Relaxed structures: ErAl3B4O12

One point defect at a time was put into ErAl3B4O12: B vacancy (site 1 of 2); B vacancy (site 2 of 2). The perfect cell has 40 atoms. Its lattice was held, and the atoms relaxed.

ErAl3B4O12 (R32), spin-polarized, relaxed in PBEsol:
{"group": "R32", "cell": {"a": 9.3, "c": 7.194}, "sites": [["Al", "9d", 0, 0.5553, 0], ["B", "3b", 0, 0, 0.5], ["B", "9e", 0, 0.4437, 0.5], ["Er", "3a", 0, 0, 0], ["O", "9e", 0, 0.5921, 0.5], ["O", "9e", 0, 0.8512, 0.5], ["O", "18f", 0.0327, 0.2161, 0.1875]]}

ErAl3B4O12 (R32), spin-polarized, relaxed in r2SCAN:
{"group": "R32", "cell": {"a": 9.277, "c": 7.217}, "sites": [["Al", "9d", 0, 0.5558, 0], ["B", "3b", 0, 0, 0.5], ["B", "9e", 0, 0.4432, 0.5], ["Er", "3a", 0, 0, 0], ["O", "9e", 0, 0.5915, 0.5], ["O", "9e", 0, 0.8512, 0.5], ["O", "18f", 0.0331, 0.2167, 0.1876]]}

A neutral B vacancy (site 1 of 2) in ErAl3B4O12 (R32), 40-atom cell, spin-polarized, relaxed in PBEsol:
{"group": "R32", "cell": {"a": 9.3, "c": 14.388}, "sites": [["Al", "18f", 0.0019, 0.4461, 0.2516], ["B", "3a", 0, 0, 0], ["B", "9d", 0, 0.5568, 0], ["B", "9e", 0, 0.5575, 0.5], ["Er", "6c", 0, 0, 0.2515], ["O", "9d", 0, 0.1488, 0], ["O", "9d", 0, 0.4084, 0], ["O", "9e", 0, 0.1507, 0.5], ["O", "9e", 0, 0.4087, 0.5], ["O", "18f", 0.0332, 0.8163, 0.6585], ["O", "18f", 0.0344, 0.8162, 0.1559]]}

A neutral B vacancy (site 1 of 2) in ErAl3B4O12 (R32), 40-atom cell, spin-polarized, relaxed in r2SCAN:
{"group": "R32", "cell": {"a": 9.277, "c": 14.435}, "sites": [["Al", "18f", 0.0014, 0.4461, 0.2519], ["B", "3a", 0, 0, 0], ["B", "9d", 0, 0.557, 0], ["B", "9e", 0, 0.5569, 0.5], ["Er", "6c", 0, 0, 0.2518], ["O", "9d", 0, 0.1487, 0], ["O", "9d", 0, 0.4087, 0], ["O", "9e", 0, 0.1498, 0.5], ["O", "9e", 0, 0.4078, 0.5], ["O", "18f", 0.0335, 0.816, 0.6583], ["O", "18f", 0.0338, 0.8158, 0.1556]]}

A neutral B vacancy (site 2 of 2) in ErAl3B4O12 (R32), 40-atom cell, spin-polarized, relaxed in PBEsol:
39
Lattice="4.6502 2.6848 -4.7959 -4.6502 2.6848 -4.7959 0 5.3696 4.7959" pbc="T T T"
O 0.694 4.173 -6.005
O -1.386 5.37 -5.995
B -0.002 5.37 -5.995
O 0.694 6.566 -5.985
Al -2.596 6.26 -4.771
Al 2.053 7.155 -4.76
O -0.716 3.626 -3.804
O 1.854 5.642 -3.737
O -1.154 6.834 -3.722
O 1.873 3.308 -3.592
B -2.065 3.558 -3.595
B 2.585 4.496 -3.599
O -2.777 4.746 -3.602
B -0.526 8.054 -3.597
O 0.857 8.054 -3.597
O -2.796 2.412 -3.457
O -1.154 9.275 -3.472
O 3.935 4.429 -3.39
Al 2.054 1.795 -2.422
Er 0.005 5.209 -2.375
Al -4.137 5.383 -2.389
Al 2.053 8.954 -2.434
O -2.771 8.311 -1.353
O -1.206 1.384 -1.277
O 3.98 6.336 -1.325
O 0.856 2.685 -1.199
O -2.725 5.958 -1.219
B 2.621 6.267 -1.178
B -2.029 7.157 -1.22
O 1.925 7.466 -1.179
O -1.206 3.986 -1.121
O -0.67 7.088 -1.073
O 1.879 5.113 -1.045
Er 0.005 0.16 -0.023
Al 0.514 8.041 -0.009
O 0.692 4.174 1.212
O -1.38 5.37 1.199
B 0.002 5.37 1.199
O 0.692 6.565 1.186
